Relaxed structures: PbO2

Hydrostatic pressure was applied to PbO2. The atoms and the lattice relaxed at each pressure.

PbO2 (P42/mnm), relaxed in PBE+D3(BJ) (Quantum ESPRESSO):
{"group": "P4_2/mnm", "cell": {"a": 5.025, "c": 3.433}, "sites": [["O", "4f", 0.1925, 0.8075, 0.5], ["Pb", "2a", 0, 0, 0]]}

PbO2 (P42/mnm), relaxed in LAK (VASP):
{"group": "P4_2/mnm", "cell": {"a": 5.035, "c": 3.452}, "sites": [["O", "4f", 0.1926, 0.8074, 0.5], ["Pb", "2a", 0, 0, 0]]}

PbO2 (P42/mnm), at 1.5 GPa, relaxed in r2SCAN (VASP):
{"group": "P4_2/mnm", "cell": {"a": 4.968, "c": 3.41}, "sites": [["O", "4f", 0.1929, 0.8071, 0.5], ["Pb", "2a", 0, 0, 0]]}

PbO2 (P42/mnm), at 1.5 GPa, relaxed in PBEsol (VASP):
{"group": "P4_2/mnm", "cell": {"a": 4.972, "c": 3.411}, "sites": [["O", "4f", 0.1926, 0.8074, 0.5], ["Pb", "2a", 0, 0, 0]]}

PbO2 (P42/mnm), at 1.5 GPa, relaxed in LAK (VASP):
{"group": "P4_2/mnm", "cell": {"a": 5.006, "c": 3.45}, "sites": [["O", "4f", 0.1928, 0.8072, 0.5], ["Pb", "2a", 0, 0, 0]]}

PbO2 (P42/mnm), at 1.5 GPa, relaxed in WC (SIESTA):
{"group": "P4_2/mnm", "cell": {"a": 5.015, "c": 3.485}, "sites": [["O", "4f", 0.1915, 0.8085, 0.5], ["Pb", "2a", 0, 0, 0]]}

PbO2 (P42/mnm), at 3 GPa, relaxed in r2SCAN (VASP):
{"group": "P4_2/mnm", "cell": {"a": 4.944, "c": 3.408}, "sites": [["O", "4f", 0.1931, 0.8069, 0.5], ["Pb", "2a", 0, 0, 0]]}

PbO2 (P42/mnm), at 3 GPa, relaxed in PBEsol (VASP):
{"group": "P4_2/mnm", "cell": {"a": 4.947, "c": 3.408}, "sites": [["O", "4f", 0.1927, 0.8073, 0.5], ["Pb", "2a", 0, 0, 0]]}

PbO2 (P42/mnm), at 3 GPa, relaxed in LAK (VASP):
{"group": "P4_2/mnm", "cell": {"a": 4.98, "c": 3.448}, "sites": [["O", "4f", 0.193, 0.807, 0.5], ["Pb", "2a", 0, 0, 0]]}

PbO2 (P42/mnm), at 3 GPa, relaxed in WC (SIESTA):
{"group": "P4_2/mnm", "cell": {"a": 4.988, "c": 3.482}, "sites": [["O", "4f", 0.1915, 0.8085, 0.5], ["Pb", "2a", 0, 0, 0]]}

PbO2 (P42/mnm), at 6 GPa, relaxed in r2SCAN (VASP):
{"group": "P4_2/mnm", "cell": {"a": 4.901, "c": 3.404}, "sites": [["O", "4f", 0.1933, 0.8067, 0.5], ["Pb", "2a", 0, 0, 0]]}

PbO2 (P42/mnm), at 6 GPa, relaxed in PBEsol (VASP):
{"group": "P4_2/mnm", "cell": {"a": 4.901, "c": 3.405}, "sites": [["O", "4f", 0.1929, 0.8071, 0.5], ["Pb", "2a", 0, 0, 0]]}

PbO2 (P42/mnm), at 6 GPa, relaxed in PBE+D3(BJ) (Quantum ESPRESSO):
{"group": "P4_2/mnm", "cell": {"a": 4.92, "c": 3.422}, "sites": [["O", "4f", 0.193, 0.807, 0.5], ["Pb", "2a", 0, 0, 0]]}

PbO2 (P42/mnm), at 6 GPa, relaxed in LAK (VASP):
{"group": "P4_2/mnm", "cell": {"a": 4.936, "c": 3.441}, "sites": [["O", "4f", 0.1932, 0.8068, 0.5], ["Pb", "2a", 0, 0, 0]]}

PbO2 (P42/mnm), at 6 GPa, relaxed in WC (SIESTA):
{"group": "P4_2/mnm", "cell": {"a": 4.937, "c": 3.475}, "sites": [["O", "4f", 0.1915, 0.8085, 0.5], ["Pb", "2a", 0, 0, 0]]}
